SrHfS3 (Pm-3m)

This crystal was derived from SrHfO3 (Pm-3m) by replacing O by S.

How was it computed?
The geometry is from PBEsol (Quantum ESPRESSO, 45 Ry cutoff) under symmetry constraints. Single-point runs followed with G0W0@PBE (ABINIT). Values from the machine-learned potential MACE-MPA-0 follow a separate relaxation.

Computing times, on virtual CPUs of a shared server
Method | k-points | One run
PBEsol (Quantum ESPRESSO) | 5×5×5 | 1.7 min on 1 CPU
LAK (VASP) | 5×5×5 | not given
HSE06 (PySCF) | 3×3×3 | not given
G0W0@PBE (ABINIT) | 2×2×2 | not given
G0W0@PBE (VASP) | 2×2×2 | not given
MACE-MPA-0 | n/a | under 1 s on 1 CPU
One run is the wall time to compute the 5-atom cell from scratch, at fixed geometry with those k-points, plus any analysis of its bands, orbitals and charges, which differs between methods.

A machine-learned potential finds that this structure, once disturbed, distorts and gains at least 132 meV per atom. The G0W0@PBE gap is rough, as its k-mesh is coarse. The formation energy's elemental references include the S8 molecule.

What does the calculation predict?
Band gap (eV): PBEsol gives 0.56, G0W0@PBE gives 1.37
Formation energy (eV/atom): PBEsol gives −1.744, MACE-MPA-0 gives −1.694
Volume per atom (Å³): PBEsol gives 23.87, MACE-MPA-0 gives 24.48
Bulk modulus (GPa): PBEsol gives 82, MACE-MPA-0 gives 74

In PBEsol the gap is indirect; the valence edge is mainly S p; the conduction edge is mainly Hf d.

What has been measured?
A sample of this composition has been made, with a cell that fits Pnma (Reddy et al., 2026).

What is known of its stability?
At 0 K, PBEsol finds it unstable, with imaginary vibration at the zone centre (down to 79i cm⁻¹).

Where are the atoms?
data_SrHfS3
_symmetry_space_group_name_H-M 'Pm-3m'
_symmetry_Int_Tables_number 221
_cell_length_a 4.924
_cell_length_b 4.924
_cell_length_c 4.924
_cell_angle_alpha 90
_cell_angle_beta 90
_cell_angle_gamma 90
loop_
_atom_site_label
_atom_site_fract_x
_atom_site_fract_y
_atom_site_fract_z
S1 0 0 0.5
Sr1 0.5 0.5 0.5
Hf1 0 0 0